Relaxed structures: MgTe

Biaxial strain was applied to MgTe in the (0001) plane. Positive strain is tensile. The atoms and the rest of the lattice relaxed, so that the only stress is the imposed one.

MgTe (P63mc), -1.5% biaxial strain in the (0001) plane, relaxed in PBE (VASP):
{"group": "P6_3mc", "cell": {"a": 4.537, "c": 7.593}, "sites": [["Mg", "2b", "1/3", "2/3", 0.9995], ["Te", "2b", "1/3", "2/3", 0.3705]]}

MgTe (P63mc), -0.75% biaxial strain in the (0001) plane, relaxed in PBE (VASP):
{"group": "P6_3mc", "cell": {"a": 4.572, "c": 7.547}, "sites": [["Mg", "2b", "1/3", "2/3", 0.9982], ["Te", "2b", "1/3", "2/3", 0.3718]]}

MgTe (P63mc), +0.75% biaxial strain in the (0001) plane, relaxed in PBE (VASP):
{"group": "P6_3mc", "cell": {"a": 4.641, "c": 7.453}, "sites": [["Mg", "2b", "1/3", "2/3", 0.9955], ["Te", "2b", "1/3", "2/3", 0.3745]]}

MgTe (P63mc), +1.5% biaxial strain in the (0001) plane, relaxed in PBE (VASP):
{"group": "P6_3mc", "cell": {"a": 4.676, "c": 7.406}, "sites": [["Mg", "2b", "1/3", "2/3", 0.9942], ["Te", "2b", "1/3", "2/3", 0.3758]]}

MgTe (P63mc), +1.5% biaxial strain in the (0001) plane, other dimensions held, relaxed in PBE (VASP):
{"group": "P6_3mc", "cell": {"a": 4.676, "c": 7.5}, "sites": [["Mg", "2b", "1/3", "2/3", 0.9955], ["Te", "2b", "1/3", "2/3", 0.3745]]}
